Relaxed structures: Rh6BSn4

One point defect at a time was put into Rh6BSn4: Rh vacancy; Sn vacancy (site 1 of 3). The perfect cell has 44 atoms. Its lattice was held, and the atoms relaxed.

A neutral Rh vacancy in Rh6BSn4 (P63/mmc), 44-atom cell, relaxed in r2SCAN:
43
Lattice="5.6136 0 0 -2.8068 4.8615 0 0 0 27.4997" pbc="T T T"
B 0 0.104 0.059
Sn 2.807 1.642 1.053
Rh -1.399 4.102 1.272
Rh 1.399 4.102 1.272
Sn 0 3.222 3.367
Sn 2.807 4.788 3.409
Rh 0 1.59 5.48
Rh -1.388 4.007 5.577
Rh 1.388 4.007 5.577
Sn 2.807 1.59 5.795
B 2.807 4.849 6.838
Sn 0 3.221 7.884
Rh 1.41 0.817 8.123
Rh 4.203 0.817 8.123
Rh 2.807 3.225 8.142
Sn 2.807 1.614 10.291
Sn 2.807 4.857 10.291
Rh 1.413 0.814 12.447
Rh 4.2 0.814 12.447
Rh 2.807 3.228 12.45
Sn 0 3.24 12.699
B 0 0 13.741
Sn 2.807 1.62 14.783
Rh 0 1.633 15.033
Rh -1.393 4.047 15.034
Rh 1.393 4.047 15.034
Sn 0 0.006 17.193
Sn 0 3.248 17.192
Rh 0 1.646 19.35
Rh -1.393 4.058 19.351
Rh 1.393 4.058 19.351
Sn 2.807 1.631 19.603
B 0 0.017 20.643
Sn 0 3.26 21.689
Rh 1.412 0.836 21.936
Rh 4.201 0.836 21.936
Rh 2.807 3.246 21.932
Sn 0 0.002 24.097
Sn 2.807 1.643 24.1
Rh 1.427 0.786 26.264
Rh 4.186 0.786 26.264
Rh 2.807 3.236 26.279
Sn 0 3.165 26.564

A neutral Rh vacancy in Rh6BSn4 (P63/mmc), 44-atom cell, relaxed in PBEsol:
43
Lattice="5.5863 0 0 -2.7932 4.8379 0 0 0 27.3832" pbc="T T T"
B 0 0.121 0.072
Sn 2.793 1.631 1.067
Rh -1.39 4.072 1.26
Rh 1.39 4.072 1.26
Sn 0 3.19 3.345
Sn 2.793 4.767 3.388
Rh 0 1.58 5.464
Rh -1.379 3.981 5.551
Rh 1.379 3.981 5.551
Sn 2.793 1.577 5.754
B 2.793 4.82 6.804
Sn 0 3.202 7.855
Rh 1.406 0.809 8.081
Rh 4.18 0.809 8.081
Rh 2.793 3.201 8.099
Sn 2.793 1.603 10.244
Sn 2.793 4.831 10.245
Rh 1.409 0.81 12.397
Rh 4.178 0.81 12.397
Rh 2.793 3.208 12.4
Sn 0 3.223 12.635
B 0 0 13.682
Sn 2.793 1.612 14.729
Rh 0 1.627 14.964
Rh -1.384 4.026 14.965
Rh 1.384 4.026 14.965
Sn 0 0.009 17.121
Sn 0 3.235 17.12
Rh 0 1.645 19.274
Rh -1.384 4.041 19.276
Rh 1.384 4.041 19.276
Sn 2.793 1.628 19.513
B 0 0.022 20.558
Sn 0 3.25 21.609
Rh 1.408 0.839 21.841
Rh 4.178 0.839 21.841
Rh 2.793 3.233 21.837
Sn 0 0.007 23.999
Sn 2.793 1.643 24.002
Rh 1.424 0.787 26.157
Rh 4.162 0.787 26.157
Rh 2.793 3.227 26.182
Sn 0 3.147 26.442

A neutral Sn vacancy (site 1 of 3) in Rh6BSn4 (P63/mmc), 44-atom cell, relaxed in r2SCAN:
{"group": "P-6m2", "cell": {"a": 5.614, "c": 27.5}, "sites": [["B", "2g", 0, 0, 0.1222], ["B", "2g", 0, 0, 0.3743], ["Rh", "6n", 0.1679, 0.3357, 0.4214], ["Rh", "6n", 0.1712, 0.3423, 0.0796], ["Rh", "6n", 0.3354, 0.1677, 0.3273], ["Rh", "6n", 0.3372, 0.1686, 0.1702], ["Sn", "1b", 0, 0, 0.5], ["Sn", "1c", "1/3", "2/3", 0], ["Sn", "1d", "1/3", "2/3", 0.5], ["Sn", "2g", 0, 0, 0.2477], ["Sn", "2h", "1/3", "2/3", 0.161], ["Sn", "2h", "1/3", "2/3", 0.3363], ["Sn", "2i", "2/3", "1/3", 0.0818], ["Sn", "2i", "2/3", "1/3", 0.2484], ["Sn", "2i", "2/3", "1/3", 0.4115]]}

A neutral Sn vacancy (site 1 of 3) in Rh6BSn4 (P63/mmc), 44-atom cell, relaxed in PBEsol:
{"group": "P-6m2", "cell": {"a": 5.586, "c": 27.383}, "sites": [["B", "2g", 0, 0, 0.1224], ["B", "2g", 0, 0, 0.3743], ["Rh", "6n", 0.1682, 0.3363, 0.4212], ["Rh", "6n", 0.1712, 0.3423, 0.0795], ["Rh", "6n", 0.336, 0.168, 0.3275], ["Rh", "6n", 0.338, 0.169, 0.17], ["Sn", "1b", 0, 0, 0.5], ["Sn", "1c", "1/3", "2/3", 0], ["Sn", "1d", "1/3", "2/3", 0.5], ["Sn", "2g", 0, 0, 0.2477], ["Sn", "2h", "1/3", "2/3", 0.1613], ["Sn", "2h", "1/3", "2/3", 0.3359], ["Sn", "2i", "2/3", "1/3", 0.0811], ["Sn", "2i", "2/3", "1/3", 0.2484], ["Sn", "2i", "2/3", "1/3", 0.4119]]}
